Relaxed structures: MgInAl

Films of MgInAl with (100) faces were cut to different thicknesses. Each has the bulk's composition, and bare surfaces. Indices refer to the conventional cell of the ordered crystal (P4/nmm). The in-plane lattice was held at the bulk's, and all atoms relaxed.

MgInAl (P4/nmm), relaxed in PBEsol:
{"group": "P4/nmm", "origin": 2, "cell": {"a": 3.107, "c": 12.974}, "sites": [["Al", "2c", 0.25, 0.25, 0.5697], ["In", "2c", 0.25, 0.25, 0.9033], ["Mg", "2c", 0.25, 0.25, 0.2741]]}

MgInAl (P4/nmm), relaxed in r2SCAN+rVV10:
{"group": "P4/nmm", "origin": 2, "cell": {"a": 3.083, "c": 13.06}, "sites": [["Al", "2c", 0.25, 0.25, 0.5696], ["In", "2c", 0.25, 0.25, 0.9023], ["Mg", "2c", 0.25, 0.25, 0.2749]]}

The (100) surface of MgInAl (P4/nmm), 6.2 Å film, relaxed in r2SCAN:
12
Lattice="3.0936 0 0 0 13.1099 0 0 0 17.6467" pbc="T T F"
Mg 0.773 4.862 6.266
Al 2.32 7.29 6.562
In 2.32 2.438 7.325
In 0.773 12.699 7.397
Mg 2.32 10.002 7.609
Al 2.32 5.373 8.772
Al 0.773 7.737 8.875
Mg 0.773 3.108 10.038
In 2.32 0.411 10.249
In 0.773 10.671 10.321
Al 0.773 5.82 11.085
Mg 2.32 8.248 11.38

The (100) surface of MgInAl (P4/nmm), 6.2 Å film, relaxed in PBEsol:
12
Lattice="3.0957 0 0 0 13.0678 0 0 0 17.6467" pbc="T T F"
Mg 0.774 4.796 6.287
Al 2.322 7.237 6.545
In 2.322 2.396 7.418
In 0.774 12.661 7.432
Mg 2.322 9.968 7.534
Al 2.322 5.341 8.786
Al 0.774 7.726 8.861
Mg 0.774 3.1 10.113
In 2.322 0.406 10.215
In 0.774 10.672 10.228
Al 0.774 5.831 11.102
Mg 2.322 8.271 11.359

The (100) surface of MgInAl (P4/nmm), 6.2 Å film, relaxed in r2SCAN+rVV10:
12
Lattice="3.0833 0 0 0 13.0577 0 0 0 17.6467" pbc="T T F"
Mg 0.771 4.838 6.253
Al 2.312 7.264 6.569
In 2.312 2.432 7.338
In 0.771 12.661 7.408
Mg 2.312 9.974 7.6
Al 2.312 5.345 8.765
Al 0.771 7.712 8.882
Mg 0.771 3.083 10.046
In 2.312 0.397 10.239
In 0.771 10.625 10.308
Al 0.771 5.793 11.077
Mg 2.312 8.219 11.393

The (100) surface of MgInAl (P4/nmm), 7.7 Å film, relaxed in r2SCAN:
15
Lattice="3.0936 0 0 0 13.1099 0 0 0 19.1957" pbc="T T F"
Mg 2.32 9.438 6.469
In 2.32 1.149 6.578
Al 2.32 5.769 6.895
In 0.773 11.814 7.865
Mg 0.773 3.519 7.951
Al 0.773 7.596 8.195
In 2.32 1.206 9.598
Al 2.32 5.564 9.598
Mg 2.32 9.752 9.598
Al 0.773 7.596 11.001
Mg 0.773 3.519 11.245
In 0.773 11.814 11.33
Al 2.32 5.769 12.301
In 2.32 1.149 12.617
Mg 2.32 9.438 12.726

The (100) surface of MgInAl (P4/nmm), 7.7 Å film, relaxed in PBEsol:
15
Lattice="3.0957 0 0 0 13.0678 0 0 0 19.1957" pbc="T T F"
Mg 2.322 9.41 6.445
In 2.322 1.145 6.57
Al 2.322 5.756 6.872
Mg 0.774 3.496 7.947
In 0.774 11.787 7.897
Al 0.774 7.581 8.19
In 2.322 1.175 9.598
Al 2.322 5.539 9.598
Mg 2.322 9.726 9.598
Al 0.774 7.581 11.006
Mg 0.774 3.496 11.249
In 0.774 11.787 11.299
Al 2.322 5.756 12.323
In 2.322 1.145 12.626
Mg 2.322 9.41 12.751

The (100) surface of MgInAl (P4/nmm), 7.7 Å film, relaxed in r2SCAN+rVV10:
15
Lattice="3.0833 0 0 0 13.0577 0 0 0 19.1957" pbc="T T F"
Mg 2.312 9.405 6.462
In 2.312 1.139 6.584
Al 2.312 5.747 6.884
In 0.771 11.775 7.892
Mg 0.771 3.502 7.951
Al 0.771 7.564 8.199
In 2.312 1.204 9.598
Al 2.312 5.538 9.598
Mg 2.312 9.709 9.598
Al 0.771 7.564 10.997
Mg 0.771 3.502 11.245
In 0.771 11.775 11.304
Al 2.312 5.747 12.312
In 2.312 1.139 12.612
Mg 2.312 9.405 12.734

The (100) surface of MgInAl (P4/nmm), 9.3 Å film, relaxed in r2SCAN:
18
Lattice="3.0936 0 0 0 13.1099 0 0 0 20.7446" pbc="T T F"
Mg 2.32 8.854 6.337
In 2.32 0.951 6.82
Al 2.32 5.679 6.928
In 0.773 11.359 7.335
Mg 0.773 3.395 8.065
Al 0.773 7.393 8.363
Mg 2.32 9.641 9.479
Al 2.32 5.506 9.698
In 2.32 1.24 9.922
In 0.773 11.87 10.822
Al 0.773 7.604 11.046
Mg 0.773 3.469 11.265
Al 2.32 5.717 12.381
Mg 2.32 9.715 12.68
In 2.32 1.751 13.41
Al 0.773 7.43 13.816
In 0.773 12.159 13.925
Mg 0.773 4.256 14.407

The (100) surface of MgInAl (P4/nmm), 9.3 Å film, relaxed in PBEsol:
18
Lattice="3.0957 0 0 0 13.0678 0 0 0 20.7446" pbc="T T F"
Mg 2.322 9.035 6.426
In 2.322 1.056 6.689
Al 2.322 5.8 6.876
In 0.774 11.519 7.594
Mg 0.774 3.47 7.943
Al 0.774 7.482 8.382
Mg 2.322 9.67 9.605
In 2.322 1.179 9.743
Al 2.322 5.501 9.65
In 0.774 11.889 11.001
Mg 0.774 3.398 11.139
Al 0.774 7.567 11.094
Al 2.322 5.585 12.363
Mg 2.322 9.598 12.802
In 2.322 1.548 13.15
Al 0.774 7.268 13.868
In 0.774 12.012 14.055
Mg 0.774 4.033 14.319

The (100) surface of MgInAl (P4/nmm), 9.3 Å film, relaxed in r2SCAN+rVV10:
18
Lattice="3.0833 0 0 0 13.0577 0 0 0 20.7446" pbc="T T F"
Mg 2.312 8.855 6.341
In 2.312 0.955 6.827
Al 2.312 5.668 6.917
In 0.771 11.344 7.375
Mg 0.771 3.382 8.055
Al 0.771 7.381 8.36
Mg 2.312 9.615 9.489
Al 2.312 5.478 9.693
In 2.312 1.229 9.912
In 0.771 11.829 10.833
Al 0.771 7.58 11.052
Mg 0.771 3.443 11.256
Al 2.312 5.677 12.385
Mg 2.312 9.675 12.689
In 2.312 1.713 13.37
Al 0.771 7.389 13.828
In 0.771 12.103 13.918
Mg 0.771 4.203 14.403

The (100) surface of MgInAl (P4/nmm), 10.8 Å film, relaxed in r2SCAN:
21
Lattice="3.0936 0 0 0 13.1099 0 0 0 22.2935" pbc="T T F"
In 2.32 1.166 6.437
Mg 2.32 9.071 6.501
Al 2.32 5.933 6.927
In 0.773 11.634 7.567
Mg 0.773 3.628 7.925
Al 0.773 7.538 8.481
In 2.32 1.281 9.544
Mg 2.32 9.798 9.634
Al 2.32 5.604 9.758
Mg 0.773 3.481 11.147
Al 0.773 7.577 11.147
In 0.773 12.062 11.147
Al 2.32 5.604 12.535
In 2.32 1.281 12.75
Mg 2.32 9.798 12.66
Al 0.773 7.538 13.812
Mg 0.773 3.628 14.368
In 0.773 11.634 14.726
Al 2.32 5.933 15.367
Mg 2.32 9.071 15.793
In 2.32 1.166 15.857

The (100) surface of MgInAl (P4/nmm), 10.8 Å film, relaxed in PBEsol:
21
Lattice="3.0957 0 0 0 13.0678 0 0 0 22.2935" pbc="T T F"
In 2.322 1.186 6.41
Mg 2.322 9.072 6.495
Al 2.322 5.944 6.875
In 0.774 11.668 7.648
Mg 0.774 3.615 7.902
Al 0.774 7.512 8.487
In 2.322 1.226 9.516
Mg 2.322 9.758 9.632
Al 2.322 5.545 9.738
Mg 0.774 3.419 11.147
Al 0.774 7.508 11.147
In 0.774 12.012 11.147
Al 2.322 5.545 12.555
Mg 2.322 9.758 12.661
In 2.322 1.226 12.778
Al 0.774 7.512 13.806
Mg 0.774 3.615 14.391
In 0.774 11.668 14.646
Al 2.322 5.944 15.419
Mg 2.322 9.072 15.798
In 2.322 1.186 15.883

The (100) surface of MgInAl (P4/nmm), 10.8 Å film, relaxed in r2SCAN+rVV10:
21
Lattice="3.0833 0 0 0 13.0577 0 0 0 22.2935" pbc="T T F"
In 2.312 1.157 6.432
Mg 2.312 9.077 6.512
Al 2.312 5.897 6.924
In 0.771 11.624 7.619
Mg 0.771 3.59 7.927
Al 0.771 7.514 8.478
In 2.312 1.258 9.537
Mg 2.312 9.76 9.64
Al 2.312 5.564 9.751
Mg 0.771 3.444 11.147
Al 0.771 7.545 11.147
In 0.771 12.016 11.147
Al 2.312 5.564 12.543
Mg 2.312 9.76 12.654
In 2.312 1.258 12.757
Al 0.771 7.514 13.816
Mg 0.771 3.59 14.367
In 0.771 11.624 14.674
Al 2.312 5.897 15.37
Mg 2.312 9.077 15.782
In 2.312 1.157 15.861
